Relaxed structures: MgGeSn2O6

In MgGeSn2O6, a fraction x of the Sn atoms was replaced by Ti. Every composition used one cell of 10 atoms with 2 of these sites, and the atoms and the lattice relaxed.

MgGeSn2O6 (R3), relaxed in PBE (VASP):
{"group": "R3", "cell": {"a": 5.452, "c": 14.795}, "sites": [["Ge", "3a", 0, 0, 0.369], ["Mg", "3a", 0, 0, 0.6419], ["O", "9b", 0.0028, 0.3156, 0.2428], ["O", "9b", 0.0251, 0.6301, 0.4186], ["Sn", "3a", 0, 0, 0.1549], ["Sn", "3a", 0, 0, 0.8502]]}

MgGeSn2O6 (R3), relaxed in PBEsol+U (our DFT code):
{"group": "R3", "cell": {"a": 5.397, "c": 14.573}, "sites": [["Ge", "3a", 0, 0, 0.3684], ["Mg", "3a", 0, 0, 0.6422], ["O", "9b", 0.0019, 0.3135, 0.2432], ["O", "9b", 0.0255, 0.6291, 0.4183], ["Sn", "3a", 0, 0, 0.1543], ["Sn", "3a", 0, 0, 0.8505]]}

MgGeTiSnO6 (R3), relaxed in PBEsol+U (our DFT code):
{"group": "R3", "cell": {"a": 5.312, "c": 14.302}, "sites": [["Ge", "3a", 0, 0, 0.6474], ["Mg", "3a", 0, 0, 0.3544], ["O", "9b", 0.0389, 0.3703, 0.4187], ["O", "9b", 0.0898, 0.7438, 0.9141], ["Sn", "3a", 0, 0, 0.1451], ["Ti", "3a", 0, 0, 0.8549]]}

MgGeTiSnO6 (R3), relaxed in r2SCAN (our DFT code):
{"group": "R3", "cell": {"a": 5.314, "c": 14.43}, "sites": [["Ge", "3a", 0, 0, 0.3458], ["Mg", "3a", 0, 0, 0.6473], ["O", "9b", 0.0005, 0.2959, 0.2493], ["O", "9b", 0.013, 0.5795, 0.4204], ["Sn", "3a", 0, 0, 0.8548], ["Ti", "3a", 0, 0, 0.1431]]}

MgGeTi2O6 (R3), relaxed in PBE (VASP):
{"group": "R3", "cell": {"a": 5.198, "c": 14.444}, "sites": [["Ge", "3a", 0, 0, 0.639], ["Mg", "3a", 0, 0, 0.3551], ["O", "9b", 0.0115, 0.3602, 0.4236], ["O", "9b", 0.0697, 0.7206, 0.9127], ["Ti", "3a", 0, 0, 0.145], ["Ti", "3a", 0, 0, 0.8521]]}

MgGeTi2O6 (R3), relaxed in PBEsol+U (our DFT code):
{"group": "R3", "cell": {"a": 5.164, "c": 14.229}, "sites": [["Ge", "3a", 0, 0, 0.638], ["Mg", "3a", 0, 0, 0.3559], ["O", "9b", 0.0147, 0.3182, 0.7568], ["O", "9b", 0.0727, 0.7214, 0.9128], ["Ti", "3a", 0, 0, 0.1469], ["Ti", "3a", 0, 0, 0.8504]]}

MgGeTi2O6 (R3), relaxed in r2SCAN (our DFT code):
{"group": "R3", "cell": {"a": 5.171, "c": 14.212}, "sites": [["Ge", "3a", 0, 0, 0.3558], ["Mg", "3a", 0, 0, 0.6454], ["O", "9b", 0.0177, 0.6047, 0.4206], ["O", "9b", 0.0324, 0.3487, 0.912], ["Ti", "3a", 0, 0, 0.1467], ["Ti", "3a", 0, 0, 0.8542]]}
